TaPt7 (C2/m)

The starting structure is a calculated one from the Alexandria database (agm005547979).

r2SCAN: meta-GGA DFT (VASP), gave the structure
HSE06: hybrid DFT (VASP), at the r2SCAN geometry
PBEsol+SOC: plane-wave DFT (VASP), at the r2SCAN geometry
SevenNet-l3i5: machine-learned potential, relaxed for itself

Computing times, on virtual CPUs of a shared Intel Xeon server
Method | k-points | One run
r2SCAN (VASP) | 10×10×5 | 3.4 min on 12 CPUs
PBEsol+SOC (VASP) | 10×10×5 | 2.2 min on 16 CPUs
r2SCAN-L (VASP) | 10×10×5 | 2.6 min on 4 CPUs
SCAN (VASP) | 10×10×5 | 2.9 min on 12 CPUs
HSE06 (VASP) | 8×8×4 | 36 min on 16 CPUs
SevenNet-l3i5 | n/a | 1 s on 1 CPU
One run is the wall time to compute the 8-atom cell from scratch, at fixed geometry with those k-points, plus any analysis of its bands, orbitals and charges, which differs between methods. HSE06 (VASP) takes its exact exchange from every second k-point along each axis.

Optical values are for the mean permittivity over polarisations, from direct transitions, broadened by 0.1 eV or more, and lack excitons, local fields and phonons. They have a k-mesh of their own (14×14×8), which can leave them a few per cent off. Free electrons have Gaussian fillings of 0.2 eV here, and an assumed damping of 0.1 eV. In tests on known metals, the reflectance of orange or red light was typically 5 points off, but up to 30 in coloured ones such as copper and gold. In tests on known crystals, the index and extinction at 193 nm were typically 0.1 off, and at times 0.6. HSE06 tends to make a metal's bands too wide and its moments too large, so a GGA is often nearer to measurement. The density of states is a broadened average over interpolated bands, and can be 20% or more from the value at the Fermi level itself.

The crystal is monoclinic (C2/m). Its primitive cell in extended XYZ format, in Å:
8
Lattice="4.4555 -1.9588 -0.0079 4.4555 1.9588 -0.0079 -3.588 0 7.1118" pbc="T T T"
Ta 0 0 0
Pt -1.794 0 3.556
Pt -0.916 0 6.224
Pt 6.239 0 0.872
Pt 0.913 0 2.655
Pt 4.41 0 4.441
Pt 1.708 0 5.389
Pt 3.615 0 1.707

At 0 K, SevenNet-l3i5 finds no imaginary vibration in a supercell of 64 atoms.

Property | Method and value
Formation energy (eV/atom) | r2SCAN gives −0.438, SevenNet-l3i5 gives −0.424
Volume per atom (Å³) | r2SCAN gives 15.50, SevenNet-l3i5 gives 15.91
Reflectance at 589 nm (%) | r2SCAN gives 67.1
Refractive index at 589 nm | r2SCAN gives 3.33
Extinction coefficient at 193 nm | r2SCAN gives 1.78
Bulk modulus (GPa) | SevenNet-l3i5 gives 246
Density of states at E_F (states/eV per atom) | r2SCAN gives 0.70, HSE06 gives 0.44, PBEsol+SOC gives 0.79

It has no band gap in r2SCAN, and the states at the Fermi level are mainly Pt d. It has none in HSE06 either.